Relaxed structures: Bi2Sn2O7

In Bi2Sn2O7, every Sn atom was replaced by Si, Ge or Pb. Each began in the structure of Bi2Sn2O7, and the atoms and the lattice relaxed within its symmetry.

Bi2Sn2O7 (Fd-3m), unstable to distortion according to a learned potential, relaxed in HSE06 (VASP):
{"group": "Fd-3m", "origin": 2, "cell": {"a": 10.605}, "sites": [["Bi", "16c", 0, 0, 0], ["O", "8a", 0.125, 0.125, 0.125], ["O", "48f", 0.0812, 0.375, 0.875], ["Sn", "16d", 0, 0, 0.5]]}

Bi2Sn2O7 (Fd-3m), unstable to distortion according to a learned potential, relaxed in optB88-vdW (VASP):
{"group": "Fd-3m", "origin": 2, "cell": {"a": 10.713}, "sites": [["Bi", "16c", 0, 0, 0], ["O", "8a", 0.125, 0.125, 0.125], ["O", "48f", 0.0823, 0.375, 0.875], ["Sn", "16d", 0, 0, 0.5]]}

Bi2Sn2O7 (Fd-3m), unstable to distortion according to a learned potential, relaxed in TM (VASP):
{"group": "Fd-3m", "origin": 2, "cell": {"a": 10.663}, "sites": [["Bi", "16c", 0, 0, 0], ["O", "8a", 0.125, 0.125, 0.125], ["O", "48f", 0.0823, 0.375, 0.875], ["Sn", "16d", 0, 0, 0.5]]}

Bi2Si2O7 (Fd-3m), unstable to distortion according to a learned potential, relaxed in PBEsol (GPAW):
{"group": "Fd-3m", "origin": 2, "cell": {"a": 9.889}, "sites": [["Bi", "16c", 0, 0, 0], ["O", "8a", 0.125, 0.125, 0.125], ["O", "48f", 0.0652, 0.375, 0.875], ["Si", "16d", 0, 0, 0.5]]}

Bi2Si2O7 (Fd-3m), unstable to distortion according to a learned potential, relaxed in r2SCAN (VASP):
{"group": "Fd-3m", "origin": 2, "cell": {"a": 9.878}, "sites": [["Bi", "16c", 0, 0, 0], ["O", "8a", 0.125, 0.125, 0.125], ["O", "48f", 0.0644, 0.375, 0.875], ["Si", "16d", 0, 0, 0.5]]}

Bi2Si2O7 (Fd-3m), unstable to distortion according to a learned potential, relaxed in optB88-vdW (VASP):
{"group": "Fd-3m", "origin": 2, "cell": {"a": 9.954}, "sites": [["Bi", "16c", 0, 0, 0], ["O", "8a", 0.125, 0.125, 0.125], ["O", "48f", 0.0649, 0.375, 0.875], ["Si", "16d", 0, 0, 0.5]]}

Bi2Si2O7 (Fd-3m), unstable to distortion according to a learned potential, relaxed in TM (VASP):
{"group": "Fd-3m", "origin": 2, "cell": {"a": 9.896}, "sites": [["Bi", "16c", 0, 0, 0], ["O", "8a", 0.125, 0.125, 0.125], ["O", "48f", 0.0645, 0.375, 0.875], ["Si", "16d", 0, 0, 0.5]]}

Bi2Ge2O7 (Fd-3m), unstable to distortion according to a learned potential, relaxed in HSE06 (VASP):
{"group": "Fd-3m", "origin": 2, "cell": {"a": 10.139}, "sites": [["Bi", "16c", 0, 0, 0], ["Ge", "16d", 0, 0, 0.5], ["O", "8a", 0.125, 0.125, 0.125], ["O", "48f", 0.0711, 0.375, 0.875]]}

Bi2Ge2O7 (Fd-3m), unstable to distortion according to a learned potential, relaxed in PBEsol (GPAW):
{"group": "Fd-3m", "origin": 2, "cell": {"a": 10.175}, "sites": [["Bi", "16c", 0, 0, 0], ["Ge", "16d", 0, 0, 0.5], ["O", "8a", 0.125, 0.125, 0.125], ["O", "48f", 0.0722, 0.375, 0.875]]}

Bi2Ge2O7 (Fd-3m), unstable to distortion according to a learned potential, relaxed in r2SCAN (VASP):
{"group": "Fd-3m", "origin": 2, "cell": {"a": 10.172}, "sites": [["Bi", "16c", 0, 0, 0], ["Ge", "16d", 0, 0, 0.5], ["O", "8a", 0.125, 0.125, 0.125], ["O", "48f", 0.071, 0.375, 0.875]]}

Bi2Ge2O7 (Fd-3m), unstable to distortion according to a learned potential, relaxed in TM (VASP):
{"group": "Fd-3m", "origin": 2, "cell": {"a": 10.205}, "sites": [["Bi", "16c", 0, 0, 0], ["Ge", "16d", 0, 0, 0.5], ["O", "8a", 0.125, 0.125, 0.125], ["O", "48f", 0.0717, 0.375, 0.875]]}

Bi2Pb2O7 (Fd-3m), unstable to distortion according to a learned potential, relaxed in HSE06 (VASP):
{"group": "Fd-3m", "origin": 2, "cell": {"a": 10.86}, "sites": [["Bi", "16c", 0, 0, 0], ["O", "8a", 0.125, 0.125, 0.125], ["O", "48f", 0.0898, 0.375, 0.875], ["Pb", "16d", 0, 0, 0.5]]}

Bi2Pb2O7 (Fd-3m), unstable to distortion according to a learned potential, relaxed in PBEsol (GPAW):
{"group": "Fd-3m", "origin": 2, "cell": {"a": 10.877}, "sites": [["Bi", "16c", 0, 0, 0], ["O", "8a", 0.125, 0.125, 0.125], ["O", "48f", 0.0916, 0.375, 0.875], ["Pb", "16d", 0, 0, 0.5]]}

Bi2Pb2O7 (Fd-3m), unstable to distortion according to a learned potential, relaxed in r2SCAN (VASP):
{"group": "Fd-3m", "origin": 2, "cell": {"a": 10.915}, "sites": [["Bi", "16c", 0, 0, 0], ["O", "8a", 0.125, 0.125, 0.125], ["O", "48f", 0.091, 0.375, 0.875], ["Pb", "16d", 0, 0, 0.5]]}

Bi2Pb2O7 (Fd-3m), unstable to distortion according to a learned potential, relaxed in optB88-vdW (VASP):
{"group": "Fd-3m", "origin": 2, "cell": {"a": 11.013}, "sites": [["Bi", "16c", 0, 0, 0], ["O", "8a", 0.125, 0.125, 0.125], ["O", "48f", 0.0933, 0.375, 0.875], ["Pb", "16d", 0, 0, 0.5]]}

Bi2Pb2O7 (Fd-3m), unstable to distortion according to a learned potential, relaxed in TM (VASP):
{"group": "Fd-3m", "origin": 2, "cell": {"a": 10.936}, "sites": [["Bi", "16c", 0, 0, 0], ["O", "8a", 0.125, 0.125, 0.125], ["O", "48f", 0.0925, 0.375, 0.875], ["Pb", "16d", 0, 0, 0.5]]}

Bi2Ge2O7 (Fd-3m), held on the lattice of Bi2Sn2O7, relaxed in HSE06 (VASP):
{"group": "Fd-3m", "origin": 2, "cell": {"a": 10.605}, "sites": [["Bi", "16c", 0, 0, 0], ["Ge", "16d", 0, 0, 0.5], ["O", "8a", 0.125, 0.125, 0.125], ["O", "48f", 0.071, 0.375, 0.875]]}

Bi2Ge2O7 (Fd-3m), held on the lattice of Bi2Sn2O7, relaxed in PBEsol (GPAW):
{"group": "Fd-3m", "origin": 2, "cell": {"a": 10.612}, "sites": [["Bi", "16c", 0, 0, 0], ["Ge", "16d", 0, 0, 0.5], ["O", "8a", 0.125, 0.125, 0.125], ["O", "48f", 0.0722, 0.375, 0.875]]}

Bi2Ge2O7 (Fd-3m), held on the lattice of Bi2Sn2O7, relaxed in r2SCAN (VASP):
{"group": "Fd-3m", "origin": 2, "cell": {"a": 10.639}, "sites": [["Bi", "16c", 0, 0, 0], ["Ge", "16d", 0, 0, 0.5], ["O", "8a", 0.125, 0.125, 0.125], ["O", "48f", 0.0711, 0.375, 0.875]]}

Bi2Ge2O7 (Fd-3m), held on the lattice of Bi2Sn2O7, relaxed in optB88-vdW (VASP):
{"group": "Fd-3m", "origin": 2, "cell": {"a": 10.713}, "sites": [["Bi", "16c", 0, 0, 0], ["Ge", "16d", 0, 0, 0.5], ["O", "8a", 0.125, 0.125, 0.125], ["O", "48f", 0.0732, 0.375, 0.875]]}

Bi2Ge2O7 (Fd-3m), held on the lattice of Bi2Sn2O7, relaxed in TM (VASP):
{"group": "Fd-3m", "origin": 2, "cell": {"a": 10.663}, "sites": [["Bi", "16c", 0, 0, 0], ["Ge", "16d", 0, 0, 0.5], ["O", "8a", 0.125, 0.125, 0.125], ["O", "48f", 0.072, 0.375, 0.875]]}
